Relaxed structures: HfZr3O8

Hydrostatic pressure was applied to HfZr3O8. The atoms and the lattice relaxed at each pressure.

HfZr3O8 (Amm2), at 5 GPa, relaxed in PBE (VASP):
{"group": "Amm2", "cell": {"a": 3.59, "b": 7.177, "c": 10.384}, "sites": [["Hf", "2b", 0.5, 0, 0.5007], ["O", "2a", 0, 0, 0.1007], ["O", "2a", 0, 0, 0.351], ["O", "2a", 0, 0, 0.5987], ["O", "2a", 0, 0, 0.8504], ["O", "4e", 0.5, 0.2476, 0.6493], ["O", "4e", 0.5, 0.2486, 0.4003], ["Zr", "2b", 0.5, 0, 0.9994], ["Zr", "4d", 0, 0.2497, 0.25]]}

HfZr3O8 (Amm2), at 10 GPa, relaxed in PBE (VASP):
{"group": "Amm2", "cell": {"a": 3.567, "b": 7.132, "c": 10.262}, "sites": [["Hf", "2b", 0.5, 0, 0.5006], ["O", "2a", 0, 0, 0.1035], ["O", "2a", 0, 0, 0.3539], ["O", "2a", 0, 0, 0.6016], ["O", "2a", 0, 0, 0.8532], ["O", "4e", 0.5, 0.2478, 0.6465], ["O", "4e", 0.5, 0.2486, 0.3974], ["Zr", "2b", 0.5, 0, 0.9995], ["Zr", "4d", 0, 0.2497, 0.25]]}

HfZr3O8 (Amm2), at 15 GPa, relaxed in PBE (VASP):
{"group": "Amm2", "cell": {"a": 3.546, "b": 7.091, "c": 10.161}, "sites": [["Hf", "2b", 0.5, 0, 0.5005], ["O", "2a", 0, 0, 0.106], ["O", "2a", 0, 0, 0.3565], ["O", "2a", 0, 0, 0.6042], ["O", "2a", 0, 0, 0.8556], ["O", "4e", 0.5, 0.2479, 0.6439], ["O", "4e", 0.5, 0.2487, 0.3949], ["Zr", "2b", 0.5, 0, 0.9995], ["Zr", "4d", 0, 0.2497, 0.25]]}
